Orthorhombic CdCoF5 from first principles

The starting structure is a calculated one from the Alexandria database (agm005748535).

Method
Structure relaxed by HSE06 in the program VASP. Also run on that structure: v2-sregTM (VASP). Relaxed separately: r2SCAN (VASP) and the machine-learned potential SevenNet-l3i5.

Computing times, on virtual CPUs of a shared Intel Xeon server
Method | k-points | One run
HSE06 (VASP) | 3×3×3 | not given
r2SCAN (VASP) | 12×12×12 | not given
v2-sregTM (VASP) | 12×12×12 | not given
SevenNet-l3i5 | n/a | under 1 s on 1 CPU
PBEsol+DMFT (w2dynamics) | 10×10×10 | 11 min on 8 CPUs
One run is the wall time to compute the 7-atom cell from scratch, at fixed geometry with those k-points, plus any analysis of its bands, orbitals and charges, which differs between methods. Semilocal runs correct the energies, forces and stresses of HSE06 (VASP) for a coarse k-mesh, and a single run's time leaves them out. DMFT's k-points and times are for primitive cells, which can have fewer atoms, and one run covers its bands and all the iterations of its loop.

A machine-learned potential finds that this structure, once disturbed, distorts and gains at least 19 meV per atom. v2-sregTM is a simplified and regularised form of Tao and Mo's meta-GGA. v2-sregTM typically makes a semiconductor's gap 0.9 eV too narrow. The HSE06 k-mesh is coarse, which can put its gap about 0.1 eV off. The spins were started parallel, and another order may lie lower.

Structure
The crystal is orthorhombic (Immm). Its primitive cell in extended XYZ format, in Å:
7
Lattice="3.2745 4.0259 -1.9131 -3.2745 4.0259 1.9131 3.2745 -4.0259 1.9131" pbc="T T T"
F 3.274 0 0
F 1.958 4.026 0
F 1.316 0 1.913
F 0 2.194 0
F 0 5.858 0
Co 0 4.026 0
Cd 0 0 0

Properties
Property | HSE06 | r2SCAN | SevenNet-l3i5 | v2-sregTM
Band gap (eV) | 3.46 | 0.86 | n/a | 0.36
Formation energy (eV/atom) | −2.284 | −2.267 | n/a | n/a
Spin moment per atom (μB) | 0.57 | 0.57 | n/a | 0.57
Volume per atom (Å³) | 14.41 | 14.23 | 14.52 | n/a
Bulk modulus (GPa) | n/a | n/a | 61 | n/a

In VASP, PBEsol gives a spin moment per atom of 0.51 μB (while in Quantum ESPRESSO it gives 0.57 μB). The Bethe-Salpeter method HSE06+BSE in the program VASP has no result, as its attraction between an electron and a hole came out nearly as large as the gap, or larger. Dynamical mean-field theory (PBEsol+DMFT in w2dynamics; U = 8.1 eV and J = 0.88 eV on Co d; a static U of 12 eV on F p) describes the paramagnet at 600 K. Such results depend on U and J. The paramagnet is an insulator, but the Monte Carlo doesn't settle the size of its gap. It has unscreened d moments of up to 3.8 μB.

Stability
At 0 K, SevenNet-l3i5 finds it unstable, with imaginary vibration in a supercell of 56 atoms (down to 58i cm⁻¹).